MgZnHF3 (Cmcm)

The starting structure is that of MgF2 (P4_2/mnm), with 1/2 of the Mg replaced by Zn and 1/4 of the F replaced by H in one ordered arrangement.

GPAW relaxed the cell in PBEsol, with GPAW's PBE PAW data sets, plane waves to 600 eV, Gaussian smearing of 0.02 eV. That geometry also served for the hybrid HSE06@PBE (GPAW). A copy was also relaxed with the machine-learned potential PET-MAD-S 1.6.

Computing times, on virtual CPUs of a shared server
Method | k-points | One run
PBEsol (GPAW) | 6×6×4 | 1.8 min on 4 CPUs
HSE06@PBE (GPAW) | 3×3×2 | 2.2 min on 2 CPUs
PET-MAD-S 1.6 | n/a | under 1 s on 1 CPU
One run is the wall time to compute the 12-atom cell from scratch, at fixed geometry with those k-points, plus any analysis of its bands, orbitals and charges, which differs between methods.

In PBEsol, the conduction edge lies off the points of symmetry and was only roughly located, which at times puts the electron mass 10% or more off.

The crystal is orthorhombic (Cmcm). Its primitive cell in fractional coordinates:
a, b, c = 4.524, 4.524, 6.333 Å; α, β, γ = 90°, 90°, 85.99°
H 0.798 0.202 0.25
H 0.202 0.798 0.75
F 0.7042 0.7042 0
F 0.2958 0.2958 0
F 0.1985 0.8015 0.25
F 0.7042 0.7042 0.5
F 0.8015 0.1985 0.75
F 0.2958 0.2958 0.5
Mg 0 0 0
Mg 0 0 0.5
Zn 0.5339 0.4661 0.25
Zn 0.4661 0.5339 0.75

Mg has 4 F at 1.96 to 2.00 and 2 H at 2.02 Å; Zn has 5 F at 2.07 to 2.09 and 1 H at 1.63 Å.

At 0 K, PBEsol finds no imaginary vibration at the zone centre.

Property | PBEsol | HSE06@PBE | PET-MAD-S 1.6
Band gap (eV) | 4.85 | 6.91 | n/a
Formation energy (eV/atom) | −2.160 | n/a | −2.409
Volume per atom (Å³) | 10.78 | n/a | 10.72
Bulk modulus (GPa) | 87 | n/a | 89
Harmonic-mean electron mass (m_e) | 0.917 | n/a | n/a
Shear modulus (GPa) | 38 | n/a | 44
Debye temperature from elasticity (K) | 478 | n/a | 510
Highest TO phonon at Γ (cm⁻¹) | 1676 | n/a | 1625

In PBEsol the gap is indirect; the valence edge is mainly F p and Zn d; the conduction edge is mainly Zn s.